Relaxed structures: LaCo4B4

Films of LaCo4B4 with (001) faces were cut to different thicknesses. Each has the bulk's composition, and bare surfaces. The in-plane lattice was held at the bulk's, and all atoms relaxed.

LaCo4B4 (P42/n), relaxed in r2SCAN:
{"group": "P4_2/n", "origin": 2, "cell": {"a": 7.091, "c": 3.765}, "sites": [["B", "8g", 0.0468, 0.911, 0.353], ["Co", "8g", 0.1082, 0.6347, 0.3551], ["La", "2a", 0.25, 0.25, 0.25]]}

LaCo4B4 (P42/n), relaxed in PBEsol:
{"group": "P4_2/n", "origin": 2, "cell": {"a": 7.036, "c": 3.764}, "sites": [["B", "8g", 0.0479, 0.9112, 0.3524], ["Co", "8g", 0.1098, 0.6336, 0.3547], ["La", "2a", 0.25, 0.25, 0.25]]}

LaCo4B4 (P42/n), relaxed in r2SCAN+rVV10:
{"group": "P4_2/n", "origin": 2, "cell": {"a": 7.072, "c": 3.759}, "sites": [["B", "8g", 0.0467, 0.9109, 0.3526], ["Co", "8g", 0.1086, 0.6346, 0.3549], ["La", "2a", 0.25, 0.25, 0.25]]}

The (001) surface of LaCo4B4 (P42/n), 3.8 Å film, relaxed in r2SCAN:
18
Lattice="7.0909 0 0 0 7.0909 0 0 0 15.67" pbc="T T F"
B 6.017 2.183 6.675
Co 0.795 2.641 6.737
Co 6.296 4.45 6.737
B 1.074 4.908 6.675
La 3.545 3.545 6.763
Co 4.671 0.825 7.197
B 2.012 1.153 7.215
B 5.079 5.938 7.215
Co 2.42 6.266 7.197
B 1.533 2.393 8.455
Co 5.965 2.72 8.473
Co 1.126 4.371 8.473
B 5.558 4.698 8.455
La 0 0 8.907
Co 2.75 0.905 8.933
Co 4.341 6.186 8.933
B 4.62 1.363 8.995
B 2.471 5.728 8.995

The (001) surface of LaCo4B4 (P42/n), 3.8 Å film, relaxed in PBEsol:
18
Lattice="7.0357 0 0 0 7.0357 0 0 0 15.67" pbc="T T F"
B 5.96 2.164 6.664
Co 0.809 2.623 6.709
Co 6.227 4.413 6.709
B 1.075 4.872 6.664
La 3.518 3.518 6.893
Co 4.54 0.852 7.196
B 2.072 1.148 7.204
B 4.964 5.888 7.204
Co 2.496 6.183 7.196
B 1.446 2.37 8.466
Co 6.014 2.666 8.474
Co 1.022 4.37 8.474
B 5.59 4.666 8.466
La 0 0 8.777
Co 2.709 0.895 8.961
B 4.593 1.354 9.006
B 2.442 5.682 9.006
Co 4.327 6.141 8.961

The (001) surface of LaCo4B4 (P42/n), 3.8 Å film, relaxed in r2SCAN+rVV10:
18
Lattice="7.0722 0 0 0 7.0722 0 0 0 15.67" pbc="T T F"
B 5.998 2.168 6.668
Co 0.795 2.632 6.73
Co 6.277 4.44 6.73
B 1.074 4.904 6.668
La 3.536 3.536 6.769
Co 4.633 0.83 7.202
B 2.023 1.149 7.212
B 5.05 5.923 7.212
Co 2.439 6.242 7.202
B 1.513 2.387 8.458
Co 5.975 2.706 8.469
Co 1.097 4.366 8.469
B 5.559 4.685 8.458
La 0 0 8.901
Co 2.741 0.904 8.94
Co 4.331 6.168 8.94
B 4.61 1.368 9.002
B 2.462 5.704 9.002

The (001) surface of LaCo4B4 (P42/n), 5.6 Å film, relaxed in r2SCAN:
27
Lattice="7.0909 0 0 0 7.0909 0 0 0 17.552" pbc="T T F"
La 3.545 3.545 6.452
B 6.004 2.088 6.651
Co 0.799 2.582 6.665
Co 6.291 4.509 6.665
B 1.086 5.003 6.651
B 2.196 1.136 7.225
B 4.895 5.955 7.225
Co 4.532 0.878 7.345
Co 2.559 6.213 7.345
B 1.583 2.383 8.378
Co 6.038 2.801 8.43
Co 1.052 4.29 8.43
B 5.508 4.708 8.378
La 0 0 8.776
Co 2.801 1.052 9.122
Co 4.29 6.038 9.122
B 4.708 1.583 9.174
B 2.383 5.508 9.174
Co 0.878 2.559 10.207
Co 6.213 4.532 10.207
B 5.955 2.196 10.327
B 1.136 4.895 10.327
Co 4.509 0.799 10.887
B 2.088 1.086 10.901
B 5.003 6.004 10.901
Co 2.582 6.291 10.887
La 3.545 3.545 11.1

The (001) surface of LaCo4B4 (P42/n), 5.6 Å film, relaxed in PBEsol:
27
Lattice="7.0357 0 0 0 7.0357 0 0 0 17.552" pbc="T T F"
La 3.518 3.518 6.486
B 5.961 2.152 6.62
Co 0.829 2.606 6.648
Co 6.207 4.43 6.648
B 1.074 4.884 6.62
B 2.198 1.129 7.218
B 4.838 5.907 7.218
Co 4.479 0.889 7.329
Co 2.557 6.147 7.329
B 1.539 2.362 8.387
Co 6.026 2.752 8.436
Co 1.009 4.284 8.436
B 5.497 4.674 8.387
La 0 0 8.776
Co 2.752 1.009 9.116
Co 4.284 6.026 9.116
B 4.674 1.539 9.165
B 2.362 5.497 9.165
Co 0.889 2.557 10.223
Co 6.147 4.479 10.223
B 5.907 2.198 10.334
B 1.129 4.838 10.334
Co 4.43 0.829 10.904
B 2.152 1.074 10.932
B 4.884 5.961 10.932
Co 2.606 6.207 10.904
La 3.518 3.518 11.066

The (001) surface of LaCo4B4 (P42/n), 5.6 Å film, relaxed in r2SCAN+rVV10:
27
Lattice="7.0722 0 0 0 7.0722 0 0 0 17.552" pbc="T T F"
La 3.536 3.536 6.45
B 5.99 2.083 6.645
B 1.082 4.989 6.645
Co 0.801 2.579 6.664
Co 6.271 4.493 6.664
B 2.196 1.131 7.223
B 4.876 5.941 7.223
Co 4.514 0.878 7.346
Co 2.559 6.194 7.346
B 1.578 2.377 8.379
Co 6.029 2.79 8.428
Co 1.043 4.283 8.428
B 5.494 4.695 8.379
La 0 0 8.776
Co 2.79 1.043 9.124
Co 4.283 6.029 9.124
B 4.695 1.578 9.173
B 2.377 5.494 9.173
Co 0.878 2.559 10.206
Co 6.194 4.514 10.206
B 5.941 2.196 10.329
B 1.131 4.876 10.329
Co 4.493 0.801 10.888
B 2.083 1.082 10.907
B 4.989 5.99 10.907
Co 2.579 6.271 10.888
La 3.536 3.536 11.102

The (001) surface of LaCo4B4 (P42/n), 7.5 Å film, relaxed in r2SCAN:
36
Lattice="7.0909 0 0 0 7.0909 0 0 0 19.4339" pbc="T T F"
La 3.545 3.545 6.179
B 6.031 2.268 6.618
B 1.06 4.823 6.618
Co 0.86 2.662 6.696
Co 6.231 4.429 6.696
B 2.352 1.158 7.262
B 4.739 5.933 7.262
Co 4.428 0.918 7.361
Co 2.663 6.173 7.361
La 0 0 8.442
B 1.688 2.39 8.389
Co 5.953 2.8 8.435
Co 1.138 4.291 8.435
B 5.403 4.701 8.389
Co 2.752 0.968 9.242
B 4.694 1.453 9.184
B 2.397 5.638 9.184
Co 4.338 6.123 9.242
Co 0.793 2.577 10.192
Co 6.298 4.513 10.192
B 5.942 2.093 10.25
B 1.149 4.998 10.25
Co 4.683 0.746 10.999
B 1.857 1.156 11.045
La 3.545 3.545 10.992
B 5.234 5.935 11.045
Co 2.408 6.345 10.999
Co 6.208 2.627 12.073
Co 0.883 4.464 12.073
B 1.193 2.388 12.172
B 5.898 4.703 12.172
Co 2.685 0.883 12.738
Co 4.406 6.208 12.738
B 4.606 1.278 12.816
B 2.485 5.813 12.816
La 0 0 13.255

The (001) surface of LaCo4B4 (P42/n), 7.5 Å film, relaxed in PBEsol:
36
Lattice="7.0357 0 0 0 7.0357 0 0 0 19.4339" pbc="T T F"
La 3.518 3.518 6.273
B 5.976 2.214 6.613
B 1.059 4.822 6.613
Co 0.856 2.636 6.684
Co 6.18 4.4 6.684
Co 4.407 0.914 7.345
B 2.309 1.143 7.255
B 4.726 5.893 7.255
Co 2.629 6.122 7.345
B 1.648 2.371 8.393
Co 5.94 2.764 8.433
Co 1.096 4.272 8.433
B 5.387 4.665 8.393
La 0 0 8.477
Co 2.722 0.952 9.232
B 4.659 1.431 9.174
B 2.377 5.605 9.174
Co 4.314 6.083 9.232
Co 0.796 2.565 10.202
Co 6.24 4.47 10.202
B 5.895 2.087 10.26
B 1.141 4.949 10.26
Co 4.614 0.754 11.001
B 1.869 1.147 11.041
La 3.518 3.518 10.956
B 5.166 5.889 11.041
Co 2.422 6.282 11.001
Co 6.147 2.604 12.089
Co 0.889 4.432 12.089
B 1.208 2.375 12.179
B 5.827 4.661 12.179
Co 2.662 0.882 12.749
Co 4.374 6.154 12.749
B 4.577 1.304 12.821
B 2.458 5.731 12.821
La 0 0 13.161

The (001) surface of LaCo4B4 (P42/n), 7.5 Å film, relaxed in r2SCAN+rVV10:
36
Lattice="7.0722 0 0 0 7.0722 0 0 0 19.4339" pbc="T T F"
La 3.536 3.536 6.19
B 6.015 2.249 6.616
B 1.058 4.823 6.616
Co 0.859 2.653 6.696
Co 6.213 4.419 6.696
B 2.34 1.153 7.259
B 4.732 5.92 7.259
Co 4.419 0.915 7.361
Co 2.653 6.157 7.361
B 1.682 2.385 8.391
Co 5.946 2.79 8.434
Co 1.127 4.282 8.434
B 5.39 4.687 8.391
La 0 0 8.457
Co 2.744 0.963 9.241
B 4.681 1.448 9.183
B 2.391 5.624 9.183
Co 4.328 6.11 9.241
Co 0.792 2.574 10.193
Co 6.28 4.499 10.193
B 5.927 2.088 10.251
B 1.145 4.984 10.251
Co 4.663 0.746 11
B 1.854 1.151 11.043
La 3.536 3.536 10.977
B 5.218 5.921 11.043
Co 2.409 6.326 11
Co 6.189 2.621 12.073
Co 0.883 4.451 12.073
B 1.196 2.384 12.175
B 5.876 4.689 12.175
Co 2.677 0.883 12.738
Co 4.395 6.189 12.738
B 4.594 1.287 12.818
B 2.479 5.785 12.818
La 0 0 13.244
